Relaxed structures: SnGe3Te4

A uniaxial stress strained SnGe3Te4 along [001]. Positive strain is tensile. Indices refer to the conventional cell of the ordered crystal (C2/m). On the cubic axes of the simpler crystal in which Ge and Sn aren't told apart, [001] is of the type <211>. The atoms and the rest of the lattice relaxed, so that the only stress is the imposed one.

SnGe3Te4 (C2/m), -1.6% uniaxial strain along [001], relaxed in PBEsol (GPAW):
{"group": "C2/m", "cell": {"a": 14.112, "b": 4.243, "c": 7.233, "beta": 99.49}, "sites": [["Ge", "2a", 0, 0, 0], ["Ge", "4i", 0.2464, 0, 0.751], ["Sn", "2d", 0, 0.5, 0.5], ["Te", "4i", 0.1263, 0.5, 0.8868], ["Te", "4i", 0.1331, 0, 0.3664]]}

SnGe3Te4 (C2/m), -0.8% uniaxial strain along [001], relaxed in PBEsol (GPAW):
{"group": "C2/m", "cell": {"a": 14.077, "b": 4.239, "c": 7.292, "beta": 99.84}, "sites": [["Ge", "2a", 0, 0, 0], ["Ge", "4i", 0.2467, 0, 0.7514], ["Sn", "2d", 0, 0.5, 0.5], ["Te", "4i", 0.1263, 0.5, 0.8869], ["Te", "4i", 0.133, 0, 0.3662]]}

SnGe3Te4 (C2/m), +0.8% uniaxial strain along [001], relaxed in PBEsol (GPAW):
{"group": "C2/m", "cell": {"a": 14.024, "b": 4.227, "c": 7.409, "beta": 100.51}, "sites": [["Ge", "2a", 0, 0, 0], ["Ge", "4i", 0.2474, 0, 0.7524], ["Sn", "2d", 0, 0.5, 0.5], ["Te", "4i", 0.1263, 0.5, 0.887], ["Te", "4i", 0.1328, 0, 0.3657]]}

SnGe3Te4 (C2/m), +1.6% uniaxial strain along [001], relaxed in PBEsol (GPAW):
{"group": "C2/m", "cell": {"a": 14.002, "b": 4.21, "c": 7.468, "beta": 100.97}, "sites": [["Ge", "2a", 0, 0, 0], ["Ge", "4i", 0.2476, 0, 0.7527], ["Sn", "2d", 0, 0.5, 0.5], ["Te", "4i", 0.1262, 0.5, 0.8871], ["Te", "4i", 0.1327, 0, 0.3655]]}

SnGe3Te4 (C2/m), +1.6% uniaxial strain along [001], other dimensions held, relaxed in PBEsol (GPAW):
{"group": "C2/m", "cell": {"a": 14.057, "b": 4.233, "c": 7.468, "beta": 100.34}, "sites": [["Ge", "2a", 0, 0, 0], ["Ge", "4i", 0.248, 0, 0.7534], ["Sn", "2d", 0, 0.5, 0.5], ["Te", "4i", 0.1263, 0.5, 0.887], ["Te", "4i", 0.1327, 0, 0.3656]]}
